Relaxed structures: Ag5CuSn2

Biaxial strain was applied to Ag5CuSn2 in the (001) plane. Positive strain is tensile. Indices refer to the conventional cell of the ordered crystal (Pmm2). The atoms and the rest of the lattice relaxed, so that the only stress is the imposed one.

Ag5CuSn2 (Pmm2), -3% biaxial strain in the (001) plane, relaxed in PBEsol (VASP):
{"group": "Pmm2", "cell": {"a": 4.57, "b": 5.648, "c": 5.333}, "sites": [["Ag", "1b", 0, 0.5, 0.3187], ["Ag", "2g", 0, 0.2462, 0.8388], ["Ag", "2h", 0.5, 0.2451, 0.1529], ["Cu", "1c", 0.5, 0, 0.6813], ["Sn", "1a", 0, 0, 0.3617], ["Sn", "1d", 0.5, 0.5, 0.655]]}

Ag5CuSn2 (Pmm2), -1.5% biaxial strain in the (001) plane, relaxed in PBEsol (VASP):
{"group": "Pmm2", "cell": {"a": 4.641, "b": 5.735, "c": 5.209}, "sites": [["Ag", "1b", 0, 0.5, 0.3213], ["Ag", "2g", 0, 0.2459, 0.8377], ["Ag", "2h", 0.5, 0.2444, 0.1561], ["Cu", "1c", 0.5, 0, 0.6748], ["Sn", "1a", 0, 0, 0.3551], ["Sn", "1d", 0.5, 0.5, 0.6613]]}

Ag5CuSn2 (Pmm2), +1.5% biaxial strain in the (001) plane, relaxed in PBEsol (VASP):
{"group": "Pmm2", "cell": {"a": 4.782, "b": 5.91, "c": 5.018}, "sites": [["Ag", "1b", 0, 0.5, 0.3232], ["Ag", "2g", 0, 0.2454, 0.8352], ["Ag", "2h", 0.5, 0.2423, 0.1611], ["Cu", "1c", 0.5, 0, 0.6696], ["Sn", "1a", 0, 0, 0.3448], ["Sn", "1d", 0.5, 0.5, 0.6697]]}

Ag5CuSn2 (Pmm2), +3% biaxial strain in the (001) plane, relaxed in PBEsol (VASP):
{"group": "Pmm2", "cell": {"a": 4.853, "b": 5.997, "c": 4.94}, "sites": [["Ag", "1b", 0, 0.5, 0.3243], ["Ag", "2g", 0, 0.2456, 0.8346], ["Ag", "2h", 0.5, 0.2407, 0.1625], ["Cu", "1c", 0.5, 0, 0.6683], ["Sn", "1a", 0, 0, 0.3413], ["Sn", "1d", 0.5, 0.5, 0.672]]}

Ag5CuSn2 (Pmm2), +3% biaxial strain in the (001) plane, other dimensions held, relaxed in PBEsol (VASP):
{"group": "Pmm2", "cell": {"a": 4.853, "b": 5.997, "c": 5.1}, "sites": [["Ag", "1b", 0, 0.5, 0.3221], ["Ag", "2g", 0, 0.2453, 0.8362], ["Ag", "2h", 0.5, 0.2418, 0.1598], ["Cu", "1c", 0.5, 0, 0.6706], ["Sn", "1a", 0, 0, 0.3463], ["Sn", "1d", 0.5, 0.5, 0.669]]}
